Computed properties of Y3LuC3 (Cc)

Y3LuC3 was modelled from Sc4C3 (I-43d) by replacing 25% of the Sc by Lu in an ordered pattern, then replacing Sc by Y.

Method
Our DFT code relaxed the cell in r2SCAN, with our DFT code's soft PAW datasets, plane waves to 500 eV, Gaussian smearing of 0.1 eV. That geometry also served for the hybrid HSE06 (our DFT code). A copy was also relaxed with PBEsol (our DFT code).

Computing times, on virtual CPUs of a shared AMD EPYC server
Method | k-points | One run
r2SCAN (our DFT code) | 6×6×6 | 4.9 min on 2 CPUs
r2SCAN (VASP) | 6×6×6 | not given
PBEsol (our DFT code) | 6×6×6 | 3 min on 1 CPU
TASK (VASP) | 6×6×6 | not given
r2SCAN+SOC (our DFT code) | 6×6×6 | 4.5 min on 4 CPUs
RS-DDH+SOC (our DFT code) | 4×4×4 | 4.9 min on 12 CPUs
HSE06 (our DFT code) | 6×6×6 | 3.6 min on 8 CPUs
One run is the wall time to compute the 14-atom cell from scratch, at fixed geometry with those k-points, plus any analysis of its bands, orbitals and charges, which differs between methods. One run of RS-DDH+SOC (our DFT code) leaves out the run for its permittivity.

The formation energy's elemental references include diamond-cubic C.

Structure
The crystal is monoclinic (Cc). Its primitive cell in fractional coordinates:
a, b, c = 6.794, 6.74, 6.73 Å; α, β, γ = 109.1°, 109.45°, 109.51°
C 0.3749 0.6212 0.7455
C 0.6251 0.7463 0.3706
C 0.13 0.8737 0.2537
C 0.87 0.2437 0.1237
C 0.2528 0.1378 0.8836
C 0.7472 0.3849 0.6308
Y 0.0894 0.4939 0.9995
Y 0.9961 0.5883 0.4924
Y 0.5045 0.0015 0.5946
Y 0.0039 0.0922 0.4962
Y 0.4955 0.997 0.0901
Y 0.9106 0.9045 0.9101
Lu 0.4185 0.4167 0.414
Lu 0.5815 0.4982 0.9955

Stability
At 0 K, the machine-learned potential SevenNet-l3i5 finds no imaginary vibration at the zone centre.

Properties
Property | r2SCAN | HSE06 | PBEsol
Band gap (eV) | 0.77 | 1.13 | 0.34
Formation energy (eV/atom) | −0.479 | n/a | −0.317
Volume per atom (Å³) | 17.02 | n/a | 16.44
Harmonic-mean electron mass (m_e) | 0.227 | 0.243 | 0.132
Harmonic-mean hole mass (m_e) | 0.23 | 0.24 | 0.15

In r2SCAN the gap is direct; the conduction edge is mainly Y d.